Relaxed structures: GeO2

In GeO2, every Ge atom was replaced by C, Ti or Sn. Each began in the structure of GeO2, and the atoms and the lattice relaxed within its symmetry.

CO2 (Cc), relaxed in PBE (GPAW):
{"group": "Cc", "cell": {"a": 4.088, "b": 7.021, "c": 6.781, "beta": 91.45}, "sites": [["C", "4a", 0.429, 0.1263, 0.1621], ["C", "4a", 0.4323, 0.2151, 0.789], ["O", "4a", 0.2624, 0.3729, 0.7077], ["O", "4a", 0.2634, 0.2381, 0.3029], ["O", "4a", 0.317, 0.1984, 0.9806], ["O", "4a", 0.3386, 0.0658, 0.6601]]}

TiO2 (Cmc21), relaxed in PBE (GPAW):
{"group": "Cmc2_1", "cell": {"a": 5.947, "b": 10.301, "c": 9.698}, "sites": [["O", "4a", 0, 0.3333, 0.9754], ["O", "4a", 0, 0.4972, 0.7233], ["O", "8b", 0.25, 0.2528, 0.2264], ["Ti", "4a", 0, 0.3313, 0.7877], ["Ti", "4a", 0, 0.3354, 0.163]]}

SnO2 (Cc), relaxed in PBE (GPAW):
{"group": "Cc", "cell": {"a": 5.738, "b": 10.075, "c": 9.562, "beta": 90.52}, "sites": [["O", "4a", 0.1539, 0.4331, 0.8335], ["O", "4a", 0.1793, 0.3164, 0.5214], ["O", "4a", 0.2403, 0.2666, 0.2035], ["O", "4a", 0.2408, 0.1322, 0.7898], ["Sn", "4a", 0.0698, 0.2843, 0.7111], ["Sn", "4a", 0.073, 0.3783, 0.3384]]}

TiO2 (Cc), held on the lattice of GeO2, relaxed in PBE (GPAW):
{"group": "Cc", "cell": {"a": 5.2, "b": 9.04, "c": 8.647, "beta": 91.31}, "sites": [["O", "4a", 0.2537, 0.4205, 0.729], ["O", "4a", 0.2594, 0.1919, 0.2985], ["O", "4a", 0.3345, 0.1146, 0.6492], ["O", "4a", 0.3485, 0.1728, 0.9763], ["Ti", "4a", 0.4225, 0.0798, 0.1574], ["Ti", "4a", 0.4242, 0.2541, 0.792]]}
